Cu2InAlS2Se2 (P1)

The starting structure is a calculated one from the Open Quantum Materials Database.

How was it computed?
We optimised the atoms and lattice with plane-wave HSE06 in VASP. For comparison we relaxed it with r2SCAN (VASP) and the machine-learned potential PET-OMAD-S+D3(BJ).

Computing times, on virtual CPUs of a shared Intel Xeon server
Method | k-points | One run
HSE06 (VASP) | 3×3×3 | 5 min on 16 CPUs
r2SCAN (VASP) | 6×6×5 | 3.8 min on 8 CPUs
rSCAN (VASP) | 6×6×5 | 7.3 min on 4 CPUs
TASK (VASP) | 6×6×5 | 31 min on 4 CPUs
SCAN0 (VASP) | 3×3×3 | 6.2 min on 8 CPUs
PET-OMAD-S+D3(BJ) | n/a | under 1 s on 1 CPU
One run is the wall time to compute the 8-atom cell from scratch, at fixed geometry with those k-points, plus any analysis of its bands, orbitals and charges, which differs between methods. Semilocal runs correct the energies, forces and stresses of HSE06 (VASP) for a coarse k-mesh, and a single run's time leaves them out.

The formation energy's elemental references include the S8 molecule. The HSE06 k-mesh is coarse, which can put its gap about 0.05 eV off.

Where are the atoms?
Triclinic, P1 (No. 1), with a = 5.584 Å, b = 5.587 Å, c = 6.788 Å, α = 114.3°, β = 113.9°, γ = 90.0°
Al (0.501, 0.541, 0.000)
S (0.633, 0.645, 0.765), (0.385, 0.898, 0.236)
Cu (0.002, 0.000, 0.000), (0.722, 0.278, 0.500)
Se (0.851, 0.386, 0.236), (0.121, 0.178, 0.764)
In (0.259, 0.777, 0.500)

What is known of its stability?
At 0 K, PET-OMAD-S+D3(BJ) finds no imaginary vibration in a supercell of 64 atoms.

What does the calculation predict?
Property | HSE06 | r2SCAN | PET-OMAD-S+D3(BJ)
Band gap (eV) | 1.80 | 0.94 | n/a
Formation energy (eV/atom) | −0.748 | −0.731 | −0.566
Volume per atom (Å³) | 21.62 | 21.31 | 20.27
Bulk modulus (GPa) | n/a | n/a | 78
Harmonic-mean electron mass (m_e) | 0.176 | 0.153 | n/a
Harmonic-mean hole mass (m_e) | 0.49 | 0.51 | n/a

In HSE06 the gap is direct. SCAN0 typically makes a semiconductor's gap 0.7 eV too wide. The hybrid SCAN0 in the program VASP disagrees on the band gap, giving 2.65 eV. Local-orbital PBEsol in the program GPAW disagrees on the band gap, giving 0.46 eV.